Relaxed structures: In2Al3N3P2

A uniaxial stress strained In2Al3N3P2 along [0001]. Positive strain is tensile. Indices refer to the conventional cell of the ordered crystal (R3m). The atoms and the rest of the lattice relaxed, so that the only stress is the imposed one.

In2Al3N3P2 (R3m), -3% uniaxial strain along [0001], relaxed in r2SCAN (VASP):
{"group": "R3m", "cell": {"a": 3.546, "c": 43.383}, "sites": [["Al", "3a", 0, 0, 0.2001], ["Al", "3a", 0, 0, 0.5872], ["Al", "3a", 0, 0, 0.8127], ["In", "3a", 0, 0, 0.0023], ["In", "3a", 0, 0, 0.4004], ["N", "3a", 0, 0, 0.0509], ["N", "3a", 0, 0, 0.2429], ["N", "3a", 0, 0, 0.8558], ["P", "3a", 0, 0, 0.4577], ["P", "3a", 0, 0, 0.6401]]}

In2Al3N3P2 (R3m), -3% uniaxial strain along [0001], relaxed in PBEsol (VASP):
{"group": "R3m", "cell": {"a": 3.534, "c": 43.407}, "sites": [["Al", "3a", 0, 0, 0.1999], ["Al", "3a", 0, 0, 0.5868], ["Al", "3a", 0, 0, 0.8129], ["In", "3a", 0, 0, 0.0025], ["In", "3a", 0, 0, 0.4004], ["N", "3a", 0, 0, 0.051], ["N", "3a", 0, 0, 0.243], ["N", "3a", 0, 0, 0.8561], ["P", "3a", 0, 0, 0.4575], ["P", "3a", 0, 0, 0.6399]]}

In2Al3N3P2 (R3m), -1.5% uniaxial strain along [0001], relaxed in r2SCAN (VASP):
{"group": "R3m", "cell": {"a": 3.53, "c": 44.053}, "sites": [["Al", "3a", 0, 0, 0.2002], ["Al", "3a", 0, 0, 0.5873], ["Al", "3a", 0, 0, 0.8129], ["In", "3a", 0, 0, 0.0025], ["In", "3a", 0, 0, 0.4007], ["N", "3a", 0, 0, 0.0506], ["N", "3a", 0, 0, 0.2427], ["N", "3a", 0, 0, 0.8556], ["P", "3a", 0, 0, 0.4576], ["P", "3a", 0, 0, 0.6399]]}

In2Al3N3P2 (R3m), -1.5% uniaxial strain along [0001], relaxed in PBEsol (VASP):
{"group": "R3m", "cell": {"a": 3.518, "c": 44.078}, "sites": [["Al", "3a", 0, 0, 0.2001], ["Al", "3a", 0, 0, 0.587], ["Al", "3a", 0, 0, 0.813], ["In", "3a", 0, 0, 0.0028], ["In", "3a", 0, 0, 0.4007], ["N", "3a", 0, 0, 0.0507], ["N", "3a", 0, 0, 0.2428], ["N", "3a", 0, 0, 0.8558], ["P", "3a", 0, 0, 0.4573], ["P", "3a", 0, 0, 0.6398]]}

In2Al3N3P2 (R3m), +1.5% uniaxial strain along [0001], relaxed in r2SCAN (VASP):
{"group": "R3m", "cell": {"a": 3.501, "c": 45.395}, "sites": [["Al", "3a", 0, 0, 0.1867], ["Al", "3a", 0, 0, 0.4125], ["Al", "3a", 0, 0, 0.7996], ["In", "3a", 0, 0, 0.5989], ["In", "3a", 0, 0, 0.9971], ["N", "3a", 0, 0, 0.1447], ["N", "3a", 0, 0, 0.7577], ["N", "3a", 0, 0, 0.9499], ["P", "3a", 0, 0, 0.3604], ["P", "3a", 0, 0, 0.5425]]}

In2Al3N3P2 (R3m), +1.5% uniaxial strain along [0001], relaxed in PBEsol (VASP):
{"group": "R3m", "cell": {"a": 3.487, "c": 45.42}, "sites": [["Al", "3a", 0, 0, 0.2003], ["Al", "3a", 0, 0, 0.5872], ["Al", "3a", 0, 0, 0.8134], ["In", "3a", 0, 0, 0.0032], ["In", "3a", 0, 0, 0.4011], ["N", "3a", 0, 0, 0.0502], ["N", "3a", 0, 0, 0.2424], ["N", "3a", 0, 0, 0.8555], ["P", "3a", 0, 0, 0.4571], ["P", "3a", 0, 0, 0.6396]]}

In2Al3N3P2 (R3m), +3% uniaxial strain along [0001], relaxed in r2SCAN (VASP):
{"group": "R3m", "cell": {"a": 3.489, "c": 46.066}, "sites": [["Al", "3a", 0, 0, 0.1866], ["Al", "3a", 0, 0, 0.4124], ["Al", "3a", 0, 0, 0.7995], ["In", "3a", 0, 0, 0.5988], ["In", "3a", 0, 0, 0.997], ["N", "3a", 0, 0, 0.1448], ["N", "3a", 0, 0, 0.7579], ["N", "3a", 0, 0, 0.9501], ["P", "3a", 0, 0, 0.3605], ["P", "3a", 0, 0, 0.5425]]}

In2Al3N3P2 (R3m), +3% uniaxial strain along [0001], relaxed in PBEsol (VASP):
{"group": "R3m", "cell": {"a": 3.469, "c": 46.091}, "sites": [["Al", "3a", 0, 0, 0.2004], ["Al", "3a", 0, 0, 0.5871], ["Al", "3a", 0, 0, 0.8137], ["In", "3a", 0, 0, 0.0035], ["In", "3a", 0, 0, 0.4013], ["N", "3a", 0, 0, 0.05], ["N", "3a", 0, 0, 0.2422], ["N", "3a", 0, 0, 0.8554], ["P", "3a", 0, 0, 0.4571], ["P", "3a", 0, 0, 0.6393]]}

In2Al3N3P2 (R3m), +3% uniaxial strain along [0001], other dimensions held, relaxed in r2SCAN (VASP):
{"group": "R3m", "cell": {"a": 3.515, "c": 46.066}, "sites": [["Al", "3a", 0, 0, 0.2005], ["Al", "3a", 0, 0, 0.5876], ["Al", "3a", 0, 0, 0.8133], ["In", "3a", 0, 0, 0.0029], ["In", "3a", 0, 0, 0.4011], ["N", "3a", 0, 0, 0.05], ["N", "3a", 0, 0, 0.2422], ["N", "3a", 0, 0, 0.8551], ["P", "3a", 0, 0, 0.4576], ["P", "3a", 0, 0, 0.6397]]}

In2Al3N3P2 (R3m), +3% uniaxial strain along [0001], other dimensions held, relaxed in PBEsol (VASP):
{"group": "R3m", "cell": {"a": 3.503, "c": 46.091}, "sites": [["Al", "3a", 0, 0, 0.2004], ["Al", "3a", 0, 0, 0.5873], ["Al", "3a", 0, 0, 0.8135], ["In", "3a", 0, 0, 0.0033], ["In", "3a", 0, 0, 0.4011], ["N", "3a", 0, 0, 0.0501], ["N", "3a", 0, 0, 0.2422], ["N", "3a", 0, 0, 0.8553], ["P", "3a", 0, 0, 0.4572], ["P", "3a", 0, 0, 0.6397]]}
